Relaxed structures: Ag5CuSn2

The amount of Bi in Ag5CuSn2 was varied, by putting it in place of one Sn atom (next to 11 Ag and 1 Cu) in cells of 32 and 16 atoms. In each cell the atoms and the lattice relaxed.

Ag5CuSn2 (P21/m), relaxed in PBEsol (VASP):
{"group": "P2_1/m", "cell": {"a": 5.938, "b": 4.661, "c": 10.102, "beta": 90.52}, "sites": [["Ag", "2e", 0.0025, 0.75, 0.1728], ["Ag", "2e", 0.245, 0.75, 0.9093], ["Ag", "2e", 0.251, 0.75, 0.4121], ["Ag", "2e", 0.492, 0.75, 0.6639], ["Ag", "2e", 0.4967, 0.25, 0.8333], ["Cu", "2e", 0.0009, 0.25, 0.3315], ["Sn", "2e", 0.2326, 0.25, 0.5815], ["Sn", "2e", 0.2472, 0.25, 0.0903]]}

Ag5CuSn2 (P21/m), relaxed in r2SCAN (VASP):
{"group": "P2_1/m", "cell": {"a": 6.02, "b": 4.705, "c": 10.193, "beta": 90.3}, "sites": [["Ag", "2e", 0.0022, 0.75, 0.1732], ["Ag", "2e", 0.244, 0.75, 0.9099], ["Ag", "2e", 0.2495, 0.75, 0.4129], ["Ag", "2e", 0.4917, 0.75, 0.6638], ["Ag", "2e", 0.4964, 0.25, 0.8338], ["Cu", "2e", 0.0005, 0.25, 0.3322], ["Sn", "2e", 0.232, 0.25, 0.5823], ["Sn", "2e", 0.2467, 0.25, 0.0925]]}

Ag5CuSn2 (P21/m), relaxed in LDA (SIESTA):
{"group": "P2_1/m", "cell": {"a": 5.872, "b": 4.61, "c": 9.975, "beta": 90.58}, "sites": [["Ag", "2e", 0.0018, 0.75, 0.1723], ["Ag", "2e", 0.245, 0.75, 0.9069], ["Ag", "2e", 0.2519, 0.75, 0.4094], ["Ag", "2e", 0.4901, 0.75, 0.6634], ["Ag", "2e", 0.4965, 0.25, 0.8332], ["Cu", "2e", 0.0023, 0.25, 0.3308], ["Sn", "2e", 0.2313, 0.25, 0.5805], ["Sn", "2e", 0.2477, 0.25, 0.09]]}

Bi substituting for Sn (next to 11 Ag and 1 Cu) in Ag5CuSn2 (P21/m), 12.5% Bi, relaxed in PBEsol (VASP):
32
Lattice="-5.924 -4.6884 0.0089 5.924 -4.6884 -0.0089 -0.0151 4.6884 10.1871" pbc="T T T"
Sn -4.455 -3.516 0.903
Sn 1.469 -3.517 0.894
Ag 4.478 -3.553 0.972
Ag -1.446 -3.479 0.981
Ag 2.962 -5.86 1.71
Ag -2.953 -5.86 1.76
Ag 0.018 -5.86 1.802
Ag 0.03 -1.172 1.784
Ag -2.936 -3.513 3.434
Cu 0.011 -3.515 3.384
Ag 2.988 -3.519 3.425
Cu 0.011 1.17 3.384
Ag 1.469 -5.86 4.203
Ag 1.475 -1.172 4.212
Sn -1.395 -5.86 4.282
Sn -1.401 -1.172 4.255
Sn 1.373 -3.513 5.898
Sn 1.373 1.168 5.898
Ag -1.497 -3.477 5.989
Ag -1.497 1.133 5.989
Ag 2.948 -1.172 6.744
Cu -0.06 -5.86 6.791
Ag -3.095 -1.172 6.753
Cu 0.062 -1.172 6.754
Ag -0.002 -3.562 8.39
Ag 2.911 1.14 8.45
Ag -0.002 1.217 8.39
Ag -3.013 1.204 8.459
Ag -4.518 -1.172 9.291
Bi -1.473 -1.172 9.271
Ag 1.483 -1.172 9.257
Sn 4.44 -1.172 9.286

Bi substituting for Sn (next to 11 Ag and 1 Cu) in Ag5CuSn2 (P21/m), 12.5% Bi, relaxed in LDA (SIESTA):
32
Lattice="-5.8573 -4.6316 0.016 5.8573 -4.6316 -0.016 -0.0273 4.6316 10.07" pbc="T T T"
Sn -4.403 -3.473 0.887
Sn 1.454 -3.475 0.871
Ag 4.427 -3.506 0.985
Ag -1.43 -3.442 1.002
Ag -2.921 -5.789 1.748
Ag 2.927 -5.789 1.686
Ag 0.015 -5.789 1.779
Ag 0.028 -1.158 1.759
Cu 0.018 -3.471 3.337
Cu 0.018 1.155 3.337
Ag -2.9 -3.472 3.403
Ag 2.957 -3.476 3.387
Ag 1.457 -5.789 4.127
Ag 1.457 -1.158 4.141
Sn -1.374 -5.789 4.244
Sn -1.383 -1.158 4.216
Sn 1.342 -3.469 5.819
Sn 1.342 1.153 5.819
Ag -1.495 -3.431 5.946
Ag -1.495 1.115 5.946
Cu -0.072 -5.789 6.725
Ag -3.084 -1.158 6.679
Cu 0.042 -1.158 6.684
Ag 2.909 -1.158 6.658
Ag -0.012 -3.519 8.293
Ag 2.866 1.126 8.344
Ag -0.012 1.203 8.293
Ag -2.992 1.19 8.36
Ag 1.447 -1.158 9.114
Ag -4.476 -1.158 9.163
Bi -1.471 -1.158 9.178
Sn 4.377 -1.158 9.188

Bi substituting for Sn (next to 11 Ag and 1 Cu) in Ag5CuSn2 (P21/m), 25% Bi, relaxed in PBEsol (VASP):
16
Lattice="0 -4.6793 0 -5.9944 0 0.0119 0.0211 0 -10.2082" pbc="T T T"
Sn -4.472 -3.509 -9.311
Ag -1.427 -3.509 -9.134
Ag -5.923 -1.17 -8.39
Ag -2.983 -1.17 -8.43
Cu -5.957 -3.509 -6.78
Ag -2.967 -3.509 -6.742
Ag -4.499 -1.17 -5.979
Sn -1.396 -1.17 -5.939
Sn -4.594 -3.509 -4.3
Ag -1.492 -3.509 -4.201
Cu -5.961 -1.17 -3.452
Ag -3.066 -1.17 -3.475
Ag -5.961 -3.509 -1.812
Ag -3.066 -3.509 -1.776
Ag -4.521 -1.17 -0.924
Bi -1.492 -1.17 -0.901

Bi substituting for Sn (next to 11 Ag and 1 Cu) in Ag5CuSn2 (P21/m), 25% Bi, relaxed in r2SCAN (VASP):
16
Lattice="0 -4.7132 0 -6.1007 0 -0.0013 -0.0012 0 -10.3057" pbc="T T T"
Sn -4.568 -3.535 -9.383
Ag -1.459 -3.535 -9.209
Ag -6.036 -1.178 -8.48
Ag -3.054 -1.178 -8.514
Cu -6.07 -3.535 -6.856
Ag -3.036 -3.535 -6.805
Ag -4.606 -1.178 -6.036
Sn -1.427 -1.178 -6.014
Sn -4.693 -3.535 -4.344
Ag -1.516 -3.535 -4.258
Cu -6.074 -1.178 -3.515
Ag -3.135 -1.178 -3.526
Ag -6.069 -3.535 -1.849
Ag -3.142 -3.535 -1.807
Ag -4.611 -1.178 -0.92
Bi -1.523 -1.178 -0.944

Bi substituting for Sn (next to 11 Ag and 1 Cu) in Ag5CuSn2 (P21/m), 25% Bi, relaxed in LDA (SIESTA):
16
Lattice="0 -4.6209 0 -5.9264 0 0.016 0.0281 0 -10.0947" pbc="T T T"
Sn -4.408 -3.466 -9.217
Ag -1.402 -3.466 -8.998
Ag -5.845 -1.155 -8.298
Ag -2.941 -1.155 -8.328
Cu -5.869 -3.466 -6.707
Ag -2.927 -3.466 -6.656
Ag -4.441 -1.155 -5.929
Sn -1.368 -1.155 -5.867
Sn -4.548 -3.466 -4.253
Ag -1.476 -3.466 -4.133
Cu -5.899 -1.155 -3.396
Ag -3.03 -1.155 -3.442
Ag -5.897 -3.466 -1.786
Ag -3.033 -3.466 -1.765
Ag -4.474 -1.155 -0.949
Bi -1.48 -1.155 -0.872
